Relaxed structures: SbAuF6

In SbAuF6, a fraction x of the Sb atoms was replaced by Bi. Every composition used one cell of 24 atoms with 3 of these sites, and the atoms and the lattice relaxed.

SbAuF6 (Immm), relaxed in PBEsol (VASP):
{"group": "Immm", "cell": {"a": 6.092, "b": 6.094, "c": 8.624}, "sites": [["Au", "2a", 0, 0, 0], ["F", "4i", 0, 0, 0.276], ["F", "8n", 0.2243, 0.2242, 0.5], ["Sb", "2c", 0, 0, 0.5]]}

BiAuF6 (Immm), relaxed in PBEsol (VASP):
{"group": "Immm", "cell": {"a": 6.101, "b": 6.103, "c": 8.645}, "sites": [["Au", "2a", 0, 0, 0], ["Bi", "2c", 0, 0, 0.5], ["F", "4i", 0, 0, 0.2469], ["F", "8n", 0.2459, 0.2462, 0]]}
